V12Ge3As (Fm-3)

This crystal was modelled from V3Ge (Pm-3n) by replacing 25% of the Ge by As in an ordered pattern.

We optimised the atoms and lattice with plane-wave r2SCAN in VASP, keeping the symmetry. We then ran LDA (VASP) on the result. For comparison we relaxed it with PBEsol (GPAW) and the machine-learned potential PET-OMat-S.

Computing times, on virtual CPUs of a shared AMD EPYC server
Method | k-points | One run
r2SCAN (VASP) | 7×7×7 | not given
PBEsol (GPAW) | 7×7×7 | 7.9 min on 6 CPUs
LDA (VASP) | 7×7×7 | not given
rMS-RPBEl (VASP) | 7×7×7 | not given
PET-OMat-S | n/a | under 1 s on 1 CPU
PBEsol+DMFT (w2dynamics) | 6×6×6 | not given
One run is the wall time to compute the 16-atom cell from scratch, at fixed geometry with those k-points, plus any analysis of its bands, orbitals and charges, which differs between methods. DMFT's k-points and times are for primitive cells, which can have fewer atoms, and one run covers its bands and all the iterations of its loop.

The density of states is a broadened average over interpolated bands, and can be 20% or more from the value at the Fermi level itself.

The crystal is cubic (Fm-3). Its primitive cell in extended XYZ format, in Å:
16
Lattice="4.7334 0 4.7334 0 4.7334 4.7334 -4.7334 0 4.7334" pbc="T T T"
V 1.181 0 2.36
V 1.181 0 7.107
V -1.181 0 7.107
V -1.181 0 2.36
V 2.373 3.553 9.467
V -2.373 3.553 9.467
V -2.373 1.181 4.733
V 2.373 1.181 4.733
V 0 2.373 3.553
V 0 2.36 8.286
V 0 2.36 10.648
V 0 2.373 5.914
As 0 0 0
Ge 0 0 4.733
Ge -2.367 2.367 7.1
Ge 2.367 2.367 7.1

Formation energy (eV/atom): r2SCAN gives −0.421, PBEsol gives −0.416, PET-OMat-S gives −0.359
Volume per atom (Å³): r2SCAN gives 13.26, PBEsol gives 13.06, PET-OMat-S gives 13.46
Bulk modulus (GPa): PET-OMat-S gives 160
Density of states within 0.4 eV of E_F (states/eV per atom): r2SCAN gives 1.11, PBEsol gives 1.20, LDA gives 1.24

It has no band gap in r2SCAN, and the states at the Fermi level are mainly V d. Dynamical mean-field theory (PBEsol+DMFT in w2dynamics; U = 4.9 eV and J = 0.64 eV on V d; a static U of 2 eV on As p) describes the paramagnet at 600 K. Such results depend on U and J, and some true Mott insulators stay metals. The paramagnet is a Fermi liquid. It has a mass enhancement of 1.3 and no large unscreened d moment.

At 0 K, PET-OMat-S finds no imaginary vibration at the zone centre.